Computed properties of ScCo3P2 (P6/mmm)

This crystal was derived from HfCo3B2 (P6/mmm) by replacing B by P, then replacing Hf by Sc.

PBE: plane-wave DFT (VASP), gave the structure
PET-OMat-S: machine-learned potential, relaxed for itself
r2SCAN: meta-GGA DFT (VASP), at the PBE geometry

Computing times, on virtual CPUs of a shared server
Method | k-points | One run
PBE (VASP) | 9×9×11 | 3.3 min on 1 CPU
r2SCAN (VASP) | 9×9×11 | 5.6 min on 4 CPUs
PET-OMat-S | n/a | under 1 s on 1 CPU
One run is the wall time to compute the 6-atom cell from scratch, at fixed geometry with those k-points, plus any analysis of its bands, orbitals and charges, which differs between methods.

The density of states is a broadened average over interpolated bands, and can be 20% or more from the value at the Fermi level itself. The formation energy's elemental references include orthorhombic P. The spins were started parallel, and another order may lie lower.

The crystal is hexagonal (P6/mmm). Its primitive cell in POSCAR format:
ScCo3P2
1.0
5.012 0 0
-2.506 4.3405 0
0 0 3.4286
P Co Sc
2 3 1
Direct
0.6667 0.3333 0
0.3333 0.6667 0
0.5 0.5 0.5
0.5 0 0.5
0 0.5 0.5
0 0 0

At 0 K, PET-OMat-S finds it unstable, with imaginary vibration in a supercell of 48 atoms (down to 260i cm⁻¹).

Property | PBE | PET-OMat-S | r2SCAN
Formation energy (eV/atom) | −0.768 | −0.748 | n/a
Spin moment per atom (μB) | 0.03 | n/a | 0.04
Volume per atom (Å³) | 12.43 | 12.49 | n/a
Bulk modulus (GPa) | n/a | 180 | n/a
Density of states at E_F (states/eV per atom) | 0.64 | n/a | 0.51

It has no band gap in PBE, and the states at the Fermi level are mainly Co d.